Tetragonal La4AgAl from first principles

The starting structure is a calculated one from the Alexandria database (agm005785665).

r2SCAN: meta-GGA DFT (our DFT code), gave the structure
HSE06: hybrid DFT (our DFT code), at the r2SCAN geometry
PBEsol: plane-wave DFT (our DFT code), relaxed for itself
MACE-MPA-0: machine-learned potential, relaxed for itself

Computing times, on virtual CPUs of a shared AMD EPYC server
Method | k-points | One run
r2SCAN (our DFT code) | 10×10×3 | 45 s on 1 CPU
r2SCAN (VASP) | 10×10×3 | not given
PBEsol (our DFT code) | 10×10×3 | 25 s on 1 CPU
r2SCAN+rVV10 (our DFT code) | 10×10×3 | 27 s on 1 CPU
HSE06 (our DFT code) | 10×10×3 | 50 s on 6 CPUs
MACE-MPA-0 | n/a | under 1 s on 1 CPU
One run is the wall time to compute the 6-atom cell from scratch, at fixed geometry with those k-points, plus any analysis of its bands, orbitals and charges, which differs between methods.

HSE06 tends to make a metal's bands too wide and its moments too large, so a GGA is often nearer to measurement. The density of states is a broadened average over interpolated bands, and can be 20% or more from the value at the Fermi level itself.

Property | r2SCAN | HSE06 | PBEsol | MACE-MPA-0
Formation energy (eV/atom) | −0.191 | n/a | −0.173 | −0.189
Volume per atom (Å³) | 30.32 | n/a | 28.34 | 30.93
Bulk modulus (GPa) | n/a | n/a | 36 | 35
Density of states at E_F (states/eV per atom) | 1.12 | 0.96 | 1.05 | n/a
Shear modulus (GPa) | n/a | n/a | 17 | 12
Debye temperature from elasticity (K) | n/a | n/a | 175 | 150
Highest phonon at Γ (cm⁻¹) | n/a | n/a | 213 | 196

It has no band gap in r2SCAN, and the states at the Fermi level are mainly La d. It has none in HSE06 either.

At 0 K, PBEsol finds no imaginary vibration at the zone centre.

The crystal is tetragonal (P4/mmm). Its primitive cell in POSCAR format:
La4AgAl
1.0
3.9149 0 0
0 3.9149 0
0 0 11.87
Al Ag La
1 1 4
Direct
0.5 0.5 0.5
0 0 0
0 0 0.3542
0 0 0.6458
0.5 0.5 0.1506
0.5 0.5 0.8494